Computed properties of Sr2IrPtSi2 (P-4m2)

This crystal was modelled from SrIrSi (P4/nmm) by replacing 50% of the Ir by Pt in an ordered pattern.

Method
VASP relaxed the cell in r2SCAN, with PBE PAW potentials (Si, Sr_sv, Ir, Pt), a 450 eV cutoff, Gaussian smearing of 0.1 eV. A copy was also relaxed with PBEsol (Quantum ESPRESSO) and the machine-learned potential PET-OMat-S.

Computing times, on virtual CPUs of a shared Intel Xeon server
Method | k-points | One run
r2SCAN (VASP) | 10×10×5 | not given
r2SCAN (GPAW) | 10×10×5 | 4.1 min on 6 CPUs
PBEsol (Quantum ESPRESSO) | 10×10×5 | not given
rSCAN (VASP) | 10×10×5 | not given
mBEEF (VASP) | 10×10×5 | not given
HSE06 (VASP) | 8×8×4 | not given
PET-OMat-S | n/a | under 1 s on 1 CPU
One run is the wall time to compute the 6-atom cell from scratch, at fixed geometry with those k-points, plus any analysis of its bands, orbitals and charges, which differs between methods. HSE06 (VASP) takes its exact exchange from every second k-point along each axis.

The density of states is a broadened average over interpolated bands, and can be 20% or more from the value at the Fermi level itself. The k-mesh alone can make changes of about 3% in the density of states, so its trend here is hardly resolved.

Properties
Property | Method and value
Formation energy (eV/atom) | r2SCAN gives −0.810, PBEsol gives −0.762, PET-OMat-S gives −0.736
Volume per atom (Å³) | r2SCAN gives 24.63, PBEsol gives 22.85, PET-OMat-S gives 24.48
Bulk modulus (GPa) | PET-OMat-S gives 62
Density of states at E_F (states/eV per atom) | r2SCAN gives 0.30, PBEsol gives 0.33
Shear modulus (GPa) | PET-OMat-S gives 36
Debye temperature from elasticity (K) | PET-OMat-S gives 259
Highest phonon at Γ (cm⁻¹) | PET-OMat-S gives 360

It has no band gap in r2SCAN. It has none in HSE06 either. Local-orbital BLYP in the program SIESTA disagrees on the bulk modulus, giving 33 GPa.

Stability
At 0 K, local-orbital BLYP in the program SIESTA finds no imaginary vibration at the zone centre.

Structure
{"space_group": "P-4m2 (No. 115)", "abc_angstrom": [4.041, 4.041, 9.049], "angles": [90, 90, 90], "sites": [["Si", "2g", 0.5, 0, 0.1484], ["Sr", "2g", 0, 0.5, 0.3077], ["Pt", "1a", 0, 0, 0], ["Ir", "1b", 0.5, 0.5, 0]]}